Relaxed structures: Ni2SSe

Films of Ni2SSe with (11-20) faces were cut to different thicknesses. Each has the bulk's composition, and bare surfaces. The in-plane lattice was held at the bulk's, and all atoms relaxed.

The (11-20) surface of Ni2SSe (P-6m2), 3.5 Å film, relaxed in PBEsol (VASP):
8
Lattice="5.1184 0 0 0 6.104 0 0 0 14.7621" pbc="T T F"
Se 0 1.526 6.154
S 2.559 4.578 6.455
Ni 1.304 0 7.381
Ni 3.814 0 7.381
Ni 1.304 3.052 7.381
Ni 3.814 3.052 7.381
S 2.559 1.526 8.307
Se 0 4.578 8.608

The (11-20) surface of Ni2SSe (P-6m2), 5.3 Å film, relaxed in PBEsol (VASP):
12
Lattice="5.1184 0 0 0 6.104 0 0 0 16.5241" pbc="T T F"
Se 0 1.143 6.426
S 2.559 4.901 6.562
Ni 1.327 3.044 6.798
Ni 3.792 3.044 6.798
Ni 1.322 0.05 8.262
Ni 3.797 0.05 8.262
S 2.559 1.929 8.262
Se 0 4.226 8.262
Ni 1.327 3.044 9.726
Ni 3.792 3.044 9.726
S 2.559 4.901 9.962
Se 0 1.143 10.098

The (11-20) surface of Ni2SSe (P-6m2), 7.0 Å film, relaxed in PBEsol (VASP):
16
Lattice="5.1184 0 0 0 6.104 0 0 0 18.2862" pbc="T T F"
Se 0 1.526 5.654
S 2.559 4.578 5.982
Ni 1.303 0.007 6.889
Ni 3.816 0.007 6.889
Ni 1.303 3.045 6.889
Ni 3.816 3.045 6.889
S 2.559 1.526 7.832
Se 0 4.578 8.12
Se 0 1.526 10.167
S 2.559 4.578 10.454
Ni 1.303 3.06 11.397
Ni 3.816 3.06 11.397
Ni 1.303 6.097 11.397
Ni 3.816 6.097 11.397
S 2.559 1.526 12.305
Se 0 4.578 12.633
